Relaxed structures: Hf6ZrInN8

One point defect at a time was put into Hf6ZrInN8: N vacancy (next to 6 Hf); Hf vacancy; Zr-on-Hf antisite. The perfect cell has 32 atoms. Its lattice was held, and the atoms relaxed.

Hf6ZrInN8 (I4/mmm), relaxed in PBEsol (VASP):
{"group": "I4/mmm", "cell": {"a": 6.391, "c": 9.038}, "sites": [["Hf", "4c", 0, 0.5, 0], ["Hf", "8f", 0.25, 0.25, 0.25], ["In", "2a", 0, 0, 0], ["N", "4d", 0, 0.5, 0.25], ["N", "4e", 0, 0, 0.2484], ["N", "8h", 0.2487, 0.2487, 0], ["Zr", "2b", 0, 0, 0.5]]}

A neutral N vacancy (next to 6 Hf) in Hf6ZrInN8 (I4/mmm), 32-atom cell, relaxed in PBEsol (VASP):
{"group": "P-4m2", "cell": {"a": 6.391, "c": 9.038}, "sites": [["Hf", "2e", 0, 0, 0.252], ["Hf", "2f", 0.5, 0.5, 0.2453], ["Hf", "4h", 0.2512, 0.2512, 0], ["Hf", "4i", 0.247, 0.247, 0.5], ["In", "2g", 0, 0.5, 0.2519], ["N", "1a", 0, 0, 0], ["N", "1b", 0.5, 0.5, 0], ["N", "1d", 0, 0, 0.5], ["N", "2g", 0, 0.5, 0.4977], ["N", "2g", 0, 0.5, 0.9997], ["N", "8l", 0.2476, 0.2491, 0.2474], ["Zr", "2g", 0, 0.5, 0.7454]]}

A neutral Hf vacancy in Hf6ZrInN8 (I4/mmm), 32-atom cell, relaxed in PBEsol (VASP):
{"group": "Pmmm", "cell": {"a": 6.391, "b": 6.391, "c": 9.038}, "sites": [["Hf", "8A", 0.2451, 0.2528, 0.2583], ["Hf", "1b", 0.5, 0, 0], ["Hf", "1d", 0.5, 0, 0.5], ["Hf", "1e", 0, 0.5, 0], ["In", "1a", 0, 0, 0], ["In", "1h", 0.5, 0.5, 0.5], ["N", "2q", 0, 0, 0.2491], ["N", "2r", 0, 0.5, 0.2446], ["N", "2s", 0.5, 0, 0.2511], ["N", "2t", 0.5, 0.5, 0.2489], ["N", "4y", 0.2499, 0.2512, 0], ["N", "4z", 0.2568, 0.2402, 0.5], ["Zr", "1c", 0, 0, 0.5], ["Zr", "1f", 0.5, 0.5, 0]]}

A neutral Zr-on-Hf antisite in Hf6ZrInN8 (I4/mmm), 32-atom cell, relaxed in PBEsol (VASP):
{"group": "Pmmm", "cell": {"a": 6.391, "b": 6.391, "c": 9.038}, "sites": [["Hf", "8A", 0.2498, 0.2507, 0.2502], ["Hf", "1b", 0.5, 0, 0], ["Hf", "1d", 0.5, 0, 0.5], ["Hf", "1e", 0, 0.5, 0], ["In", "1a", 0, 0, 0], ["In", "1h", 0.5, 0.5, 0.5], ["N", "2q", 0, 0, 0.2487], ["N", "2r", 0, 0.5, 0.2464], ["N", "2s", 0.5, 0, 0.25], ["N", "2t", 0.5, 0.5, 0.2518], ["N", "4y", 0.2486, 0.2487, 0], ["N", "4z", 0.2547, 0.2474, 0.5], ["Zr", "1c", 0, 0, 0.5], ["Zr", "1f", 0.5, 0.5, 0], ["Zr", "1g", 0, 0.5, 0.5]]}
